Relaxed structures: HfZrTi2Si4

In HfZrTi2Si4, every Hf atom was replaced by Nb, Mo or Ta. Each began in the structure of HfZrTi2Si4, and the atoms and the lattice relaxed within its symmetry.

HfZrTi2Si4 (Pmmm), unstable to distortion according to a learned potential, relaxed in WC (SIESTA):
{"group": "Pmmm", "cell": {"a": 3.747, "b": 4.466, "c": 7.599}, "sites": [["Hf", "1d", 0.5, 0, 0.5], ["Si", "2q", 0, 0, 0.2367], ["Si", "2t", 0.5, 0.5, 0.2365], ["Ti", "1b", 0.5, 0, 0], ["Ti", "1e", 0, 0.5, 0], ["Zr", "1g", 0, 0.5, 0.5]]}

NbZrTi2Si4 (Pmmm), unstable to distortion according to a learned potential, relaxed in WC (SIESTA):
{"group": "Pmmm", "cell": {"a": 3.641, "b": 4.49, "c": 7.594}, "sites": [["Nb", "1d", 0.5, 0, 0.5], ["Si", "2q", 0, 0, 0.2408], ["Si", "2t", 0.5, 0.5, 0.2371], ["Ti", "1b", 0.5, 0, 0], ["Ti", "1e", 0, 0.5, 0], ["Zr", "1g", 0, 0.5, 0.5]]}

MoZrTi2Si4 (Pmmm), unstable to distortion according to a learned potential, relaxed in WC (SIESTA):
{"group": "Pmmm", "cell": {"a": 3.581, "b": 4.478, "c": 7.575}, "sites": [["Mo", "1d", 0.5, 0, 0.5], ["Si", "2q", 0, 0, 0.2435], ["Si", "2t", 0.5, 0.5, 0.238], ["Ti", "1b", 0.5, 0, 0], ["Ti", "1e", 0, 0.5, 0], ["Zr", "1g", 0, 0.5, 0.5]]}

TaZrTi2Si4 (Pmmm), unstable to distortion according to a learned potential, relaxed in WC (SIESTA):
{"group": "Pmmm", "cell": {"a": 3.648, "b": 4.512, "c": 7.551}, "sites": [["Si", "2q", 0, 0, 0.2417], ["Si", "2t", 0.5, 0.5, 0.2375], ["Ta", "1d", 0.5, 0, 0.5], ["Ti", "1b", 0.5, 0, 0], ["Ti", "1e", 0, 0.5, 0], ["Zr", "1g", 0, 0.5, 0.5]]}

MoZrTi2Si4 (Pmmm), held on the lattice of HfZrTi2Si4, relaxed in PBEsol (Quantum ESPRESSO):
{"group": "Pmmm", "cell": {"a": 3.737, "b": 4.435, "c": 7.595}, "sites": [["Mo", "1d", 0.5, 0, 0.5], ["Si", "2q", 0, 0, 0.2435], ["Si", "2t", 0.5, 0.5, 0.2392], ["Ti", "1b", 0.5, 0, 0], ["Ti", "1e", 0, 0.5, 0], ["Zr", "1g", 0, 0.5, 0.5]]}

MoZrTi2Si4 (Pmmm), held on the lattice of HfZrTi2Si4, relaxed in WC (SIESTA):
{"group": "Pmmm", "cell": {"a": 3.748, "b": 4.467, "c": 7.599}, "sites": [["Mo", "1d", 0.5, 0, 0.5], ["Si", "2q", 0, 0, 0.2433], ["Si", "2t", 0.5, 0.5, 0.2395], ["Ti", "1b", 0.5, 0, 0], ["Ti", "1e", 0, 0.5, 0], ["Zr", "1g", 0, 0.5, 0.5]]}
